Relaxed structures: SbPbF7

Hydrostatic pressure was applied to SbPbF7. The atoms and the lattice relaxed at each pressure.

SbPbF7 (P-1), relaxed in r2SCAN+rVV10:
{"group": "P-1", "cell": {"a": 4.682, "b": 7.353, "c": 7.56, "alpha": 106.57, "beta": 102.33, "gamma": 90.36}, "sites": [["F", "2i", 0.049, 0.0552, 0.8399], ["F", "2i", 0.1123, 0.1857, 0.5455], ["F", "2i", 0.2092, 0.4187, 0.8987], ["F", "2i", 0.2809, 0.564, 0.5916], ["F", "2i", 0.3459, 0.6858, 0.2743], ["F", "2i", 0.4127, 0.8015, 0.9759], ["F", "2i", 0.4838, 0.9459, 0.6688], ["Pb", "2i", 0.1671, 0.353, 0.2949], ["Sb", "2i", 0.3519, 0.1832, 0.7824]]}

SbPbF7 (P-1), relaxed in rVV10:
{"group": "P-1", "cell": {"a": 4.749, "b": 7.467, "c": 7.696, "alpha": 106.49, "beta": 101.97, "gamma": 90.7}, "sites": [["F", "2i", 0.0482, 0.0514, 0.8407], ["F", "2i", 0.1129, 0.1849, 0.5465], ["F", "2i", 0.207, 0.418, 0.9012], ["F", "2i", 0.2822, 0.566, 0.5932], ["F", "2i", 0.3432, 0.6841, 0.273], ["F", "2i", 0.413, 0.8007, 0.9741], ["F", "2i", 0.4866, 0.9456, 0.6696], ["Pb", "2i", 0.1708, 0.3521, 0.2964], ["Sb", "2i", 0.3522, 0.183, 0.7836]]}

SbPbF7 (P-1), at 1 GPa, relaxed in r2SCAN+rVV10:
{"group": "P-1", "cell": {"a": 4.651, "b": 7.311, "c": 7.489, "alpha": 106.8, "beta": 102.43, "gamma": 90.35}, "sites": [["F", "2i", 0.0469, 0.0551, 0.8414], ["F", "2i", 0.1082, 0.1849, 0.5436], ["F", "2i", 0.2106, 0.4199, 0.9014], ["F", "2i", 0.2818, 0.563, 0.5932], ["F", "2i", 0.3441, 0.6873, 0.2754], ["F", "2i", 0.4106, 0.8027, 0.9744], ["F", "2i", 0.4819, 0.9429, 0.6663], ["Pb", "2i", 0.1657, 0.352, 0.2915], ["Sb", "2i", 0.3513, 0.1823, 0.7818]]}

SbPbF7 (P-1), at 1 GPa, relaxed in rVV10:
{"group": "P-1", "cell": {"a": 4.715, "b": 7.428, "c": 7.609, "alpha": 106.77, "beta": 102.22, "gamma": 90.61}, "sites": [["F", "2i", 0.0463, 0.0523, 0.8427], ["F", "2i", 0.1077, 0.1841, 0.5438], ["F", "2i", 0.209, 0.4192, 0.9039], ["F", "2i", 0.2829, 0.5644, 0.5949], ["F", "2i", 0.3414, 0.6863, 0.2748], ["F", "2i", 0.4095, 0.8018, 0.9724], ["F", "2i", 0.4838, 0.9422, 0.6666], ["Pb", "2i", 0.1674, 0.3515, 0.292], ["Sb", "2i", 0.3518, 0.182, 0.7826]]}

SbPbF7 (P-1), at 2 GPa, relaxed in r2SCAN+rVV10:
{"group": "P-1", "cell": {"a": 4.625, "b": 7.273, "c": 7.43, "alpha": 106.97, "beta": 102.52, "gamma": 90.3}, "sites": [["F", "2i", 0.0448, 0.0554, 0.8426], ["F", "2i", 0.1049, 0.1844, 0.5419], ["F", "2i", 0.2116, 0.4211, 0.9032], ["F", "2i", 0.2825, 0.562, 0.5944], ["F", "2i", 0.3426, 0.6885, 0.2764], ["F", "2i", 0.4092, 0.8037, 0.9732], ["F", "2i", 0.4802, 0.9405, 0.6643], ["Pb", "2i", 0.1648, 0.3513, 0.2887], ["Sb", "2i", 0.3507, 0.1817, 0.7812]]}

SbPbF7 (P-1), at 2 GPa, relaxed in rVV10:
{"group": "P-1", "cell": {"a": 4.687, "b": 7.388, "c": 7.543, "alpha": 106.96, "beta": 102.36, "gamma": 90.53}, "sites": [["F", "2i", 0.0443, 0.0529, 0.8441], ["F", "2i", 0.1038, 0.1836, 0.5417], ["F", "2i", 0.2103, 0.4205, 0.9059], ["F", "2i", 0.2837, 0.5631, 0.5963], ["F", "2i", 0.3399, 0.6879, 0.2761], ["F", "2i", 0.4077, 0.8029, 0.9712], ["F", "2i", 0.4819, 0.9395, 0.6643], ["Pb", "2i", 0.166, 0.351, 0.2887], ["Sb", "2i", 0.3512, 0.1812, 0.7818]]}

SbPbF7 (P-1), at 4 GPa, relaxed in r2SCAN+rVV10:
{"group": "P-1", "cell": {"a": 4.582, "b": 7.206, "c": 7.338, "alpha": 107.2, "beta": 102.63, "gamma": 90.22}, "sites": [["F", "2i", 0.0415, 0.0559, 0.8442], ["F", "2i", 0.0998, 0.1837, 0.5391], ["F", "2i", 0.2133, 0.4233, 0.906], ["F", "2i", 0.2836, 0.5604, 0.5963], ["F", "2i", 0.3398, 0.6902, 0.2778], ["F", "2i", 0.4075, 0.8054, 0.9714], ["F", "2i", 0.4781, 0.9367, 0.6611], ["Pb", "2i", 0.1634, 0.3502, 0.2844], ["Sb", "2i", 0.3499, 0.1808, 0.7802]]}

SbPbF7 (P-1), at 4 GPa, relaxed in rVV10:
{"group": "P-1", "cell": {"a": 4.642, "b": 7.315, "c": 7.443, "alpha": 107.21, "beta": 102.54, "gamma": 90.4}, "sites": [["F", "2i", 0.041, 0.0537, 0.8458], ["F", "2i", 0.0982, 0.1829, 0.5385], ["F", "2i", 0.2122, 0.423, 0.9086], ["F", "2i", 0.2848, 0.5611, 0.5982], ["F", "2i", 0.3369, 0.6899, 0.2777], ["F", "2i", 0.4057, 0.8048, 0.9695], ["F", "2i", 0.4794, 0.9353, 0.6608], ["Pb", "2i", 0.1639, 0.3499, 0.284], ["Sb", "2i", 0.3503, 0.1802, 0.7804]]}
